Relaxed structures: MgAgSn

One point defect at a time was put into MgAgSn: Mg-on-Ag antisite; Sn-on-Ag antisite. The perfect cell has 24 atoms. Its lattice was held, and the atoms relaxed.

MgAgSn (F-43m), relaxed in BEEF-vdW (VASP):
{"group": "F-43m", "cell": {"a": 6.616}, "sites": [["Ag", "4d", 0.25, 0.25, 0.75], ["Mg", "4a", 0, 0, 0], ["Sn", "4b", 0, 0, 0.5]]}

MgAgSn (F-43m), relaxed in LAK (VASP):
{"group": "F-43m", "cell": {"a": 6.618}, "sites": [["Ag", "4d", 0.25, 0.25, 0.75], ["Mg", "4a", 0, 0, 0], ["Sn", "4b", 0, 0, 0.5]]}

MgAgSn (F-43m), relaxed in LDA (CP2K):
{"group": "F-43m", "cell": {"a": 6.403}, "sites": [["Ag", "4d", 0.25, 0.25, 0.75], ["Mg", "4a", 0, 0, 0], ["Sn", "4b", 0, 0, 0.5]]}

A neutral Mg-on-Ag antisite in MgAgSn (F-43m), 24-atom cell, relaxed in r2SCAN (our DFT code):
{"group": "F-43m", "cell": {"a": 12.959}, "sites": [["Ag", "4c", 0.25, 0.25, 0.25], ["Ag", "24f", 0, 0, 0.2491], ["Mg", "4d", 0.25, 0.25, 0.75], ["Mg", "16e", 0.1173, 0.1173, 0.6173], ["Mg", "16e", 0.1247, 0.1247, 0.1247], ["Sn", "16e", 0.124, 0.124, 0.876], ["Sn", "16e", 0.1259, 0.1259, 0.3741]]}

A neutral Mg-on-Ag antisite in MgAgSn (F-43m), 24-atom cell, relaxed in PBEsol (our DFT code):
{"group": "F-43m", "cell": {"a": 12.894}, "sites": [["Ag", "4c", 0.25, 0.25, 0.25], ["Ag", "24f", 0, 0, 0.2492], ["Mg", "4d", 0.25, 0.25, 0.75], ["Mg", "16e", 0.1175, 0.1175, 0.6175], ["Mg", "16e", 0.1249, 0.1249, 0.1249], ["Sn", "16e", 0.1236, 0.1236, 0.8764], ["Sn", "16e", 0.126, 0.126, 0.374]]}

A neutral Mg-on-Ag antisite in MgAgSn (F-43m), 24-atom cell, relaxed in BEEF-vdW (VASP):
{"group": "F-43m", "cell": {"a": 13.233}, "sites": [["Ag", "4c", 0.25, 0.25, 0.25], ["Ag", "24f", 0, 0, 0.2488], ["Mg", "4d", 0.25, 0.25, 0.75], ["Mg", "16e", 0.1179, 0.1179, 0.6179], ["Mg", "16e", 0.1246, 0.1246, 0.1246], ["Sn", "16e", 0.1249, 0.1249, 0.8751], ["Sn", "16e", 0.1258, 0.1258, 0.3742]]}

A neutral Mg-on-Ag antisite in MgAgSn (F-43m), 24-atom cell, relaxed in LDA (CP2K):
{"group": "F-43m", "cell": {"a": 12.807}, "sites": [["Ag", "4c", 0.25, 0.25, 0.25], ["Ag", "24f", 0, 0, 0.2489], ["Mg", "4d", 0.25, 0.25, 0.75], ["Mg", "16e", 0.1167, 0.1167, 0.6167], ["Mg", "16e", 0.1249, 0.1249, 0.1249], ["Sn", "16e", 0.1236, 0.1236, 0.8764], ["Sn", "16e", 0.1262, 0.1262, 0.3738]]}

A neutral Sn-on-Ag antisite in MgAgSn (F-43m), 24-atom cell, relaxed in r2SCAN (our DFT code):
{"group": "F-43m", "cell": {"a": 12.959}, "sites": [["Ag", "4c", 0.25, 0.25, 0.25], ["Ag", "24f", 0, 0, 0.2499], ["Mg", "16e", 0.1148, 0.1148, 0.6148], ["Mg", "16e", 0.1276, 0.1276, 0.1276], ["Sn", "4d", 0.25, 0.25, 0.75], ["Sn", "16e", 0.1198, 0.1198, 0.8802], ["Sn", "16e", 0.1262, 0.1262, 0.3738]]}

A neutral Sn-on-Ag antisite in MgAgSn (F-43m), 24-atom cell, relaxed in PBEsol (our DFT code):
{"group": "F-43m", "cell": {"a": 12.894}, "sites": [["Ag", "4c", 0.25, 0.25, 0.25], ["Ag", "24f", 0, 0, 0.2501], ["Mg", "16e", 0.1155, 0.1155, 0.6155], ["Mg", "16e", 0.1275, 0.1275, 0.1275], ["Sn", "4d", 0.25, 0.25, 0.75], ["Sn", "16e", 0.1195, 0.1195, 0.8805], ["Sn", "16e", 0.1263, 0.1263, 0.3737]]}

A neutral Sn-on-Ag antisite in MgAgSn (F-43m), 24-atom cell, relaxed in BEEF-vdW (VASP):
{"group": "F-43m", "cell": {"a": 13.233}, "sites": [["Ag", "4c", 0.25, 0.25, 0.25], ["Ag", "24f", 0, 0, 0.2505], ["Mg", "16e", 0.1157, 0.1157, 0.6157], ["Mg", "16e", 0.1274, 0.1274, 0.1274], ["Sn", "4d", 0.25, 0.25, 0.75], ["Sn", "16e", 0.1199, 0.1199, 0.8801], ["Sn", "16e", 0.1262, 0.1262, 0.3738]]}

A neutral Sn-on-Ag antisite in MgAgSn (F-43m), 24-atom cell, relaxed in LAK (VASP):
{"group": "F-43m", "cell": {"a": 13.236}, "sites": [["Ag", "4c", 0.25, 0.25, 0.25], ["Ag", "24f", 0, 0, 0.25], ["Mg", "16e", 0.1142, 0.1142, 0.6142], ["Mg", "16e", 0.1274, 0.1274, 0.1274], ["Sn", "4d", 0.25, 0.25, 0.75], ["Sn", "16e", 0.1202, 0.1202, 0.8798], ["Sn", "16e", 0.1261, 0.1261, 0.3739]]}

A neutral Sn-on-Ag antisite in MgAgSn (F-43m), 24-atom cell, relaxed in LDA (CP2K):
{"group": "F-43m", "cell": {"a": 12.807}, "sites": [["Ag", "4c", 0.25, 0.25, 0.25], ["Ag", "24f", 0, 0, 0.2498], ["Mg", "16e", 0.1151, 0.1151, 0.6151], ["Mg", "16e", 0.1274, 0.1274, 0.1274], ["Sn", "4d", 0.25, 0.25, 0.75], ["Sn", "16e", 0.1203, 0.1203, 0.8797], ["Sn", "16e", 0.1264, 0.1264, 0.3736]]}
